Relaxed structures: HgTe

In HgTe, one Hg atom in 16 was replaced by B or Rh. All runs used one cell of 32 atoms, in which the atoms and the lattice relaxed.

HgTe (F-43m), relaxed in SG4 (VASP):
{"group": "F-43m", "cell": {"a": 6.513}, "sites": [["Hg", "4a", 0, 0, 0], ["Te", "4c", 0.25, 0.25, 0.25]]}

HgTe (F-43m), relaxed in PBEsol0 (VASP):
{"group": "F-43m", "cell": {"a": 6.457}, "sites": [["Hg", "4a", 0, 0, 0], ["Te", "4c", 0.25, 0.25, 0.25]]}

B substituting for Hg in HgTe (F-43m), 1 in 16, relaxed in r2SCAN (our DFT code):
{"group": "I-43m", "cell": {"a": 13.02}, "sites": [["B", "2a", 0, 0, 0], ["Hg", "6b", 0, 0, 0.5], ["Hg", "24g", 0.006, 0.2421, 0.7579], ["Te", "8c", 0.1039, 0.1039, 0.1039], ["Te", "24g", 0.1207, 0.3708, 0.3708]]}

B substituting for Hg in HgTe (F-43m), 1 in 16, relaxed in PBEsol (our DFT code):
{"group": "I-43m", "cell": {"a": 12.891}, "sites": [["B", "2a", 0, 0, 0], ["Hg", "6b", 0, 0, 0.5], ["Hg", "24g", 0.0055, 0.2421, 0.7579], ["Te", "8c", 0.1042, 0.1042, 0.1042], ["Te", "24g", 0.1206, 0.3708, 0.3708]]}

B substituting for Hg in HgTe (F-43m), 1 in 16, relaxed in SG4 (VASP):
{"group": "I-43m", "cell": {"a": 12.888}, "sites": [["B", "2a", 0, 0, 0], ["Hg", "6b", 0, 0, 0.5], ["Hg", "24g", 0.0061, 0.2416, 0.7584], ["Te", "8c", 0.1039, 0.1039, 0.1039], ["Te", "24g", 0.1202, 0.3706, 0.3706]]}

B substituting for Hg in HgTe (F-43m), 1 in 16, relaxed in r2SCAN+rVV10 (our DFT code):
{"group": "I-43m", "cell": {"a": 12.924}, "sites": [["B", "2a", 0, 0, 0], ["Hg", "6b", 0, 0, 0.5], ["Hg", "24g", 0.0054, 0.2419, 0.7581], ["Te", "8c", 0.1041, 0.1041, 0.1041], ["Te", "24g", 0.1206, 0.3707, 0.3707]]}

Rh substituting for Hg in HgTe (F-43m), 1 in 16, spin-polarized, relaxed in r2SCAN (our DFT code):
{"group": "I-43m", "cell": {"a": 13.061}, "sites": [["Hg", "6b", 0, 0, 0.5], ["Hg", "24g", 0.0031, 0.2468, 0.2468], ["Rh", "2a", 0, 0, 0], ["Te", "8c", 0.1133, 0.1133, 0.1133], ["Te", "24g", 0.1259, 0.1259, 0.6259]]}

Rh substituting for Hg in HgTe (F-43m), 1 in 16, spin-polarized, relaxed in PBEsol (our DFT code):
{"group": "I-43m", "cell": {"a": 12.931}, "sites": [["Hg", "6b", 0, 0, 0.5], ["Hg", "24g", 0.0034, 0.2468, 0.2468], ["Rh", "2a", 0, 0, 0], ["Te", "8c", 0.1132, 0.1132, 0.1132], ["Te", "24g", 0.1258, 0.1258, 0.6261]]}

Rh substituting for Hg in HgTe (F-43m), 1 in 16, spin-polarized, relaxed in r2SCAN+rVV10 (our DFT code):
{"group": "I-43m", "cell": {"a": 12.966}, "sites": [["Hg", "6b", 0, 0, 0.5], ["Hg", "24g", 0.0038, 0.2469, 0.2469], ["Rh", "2a", 0, 0, 0], ["Te", "8c", 0.1135, 0.1135, 0.1135], ["Te", "24g", 0.1258, 0.1258, 0.6263]]}

Rh substituting for Hg in HgTe (F-43m), 1 in 16, spin-polarized, relaxed in HSE06 (VASP):
{"group": "I-43m", "cell": {"a": 13.042}, "sites": [["Hg", "6b", 0, 0, 0.5], ["Hg", "24g", 0.0019, 0.247, 0.247], ["Rh", "2a", 0, 0, 0], ["Te", "8c", 0.1131, 0.1131, 0.1131], ["Te", "24g", 0.1257, 0.374, 0.374]]}
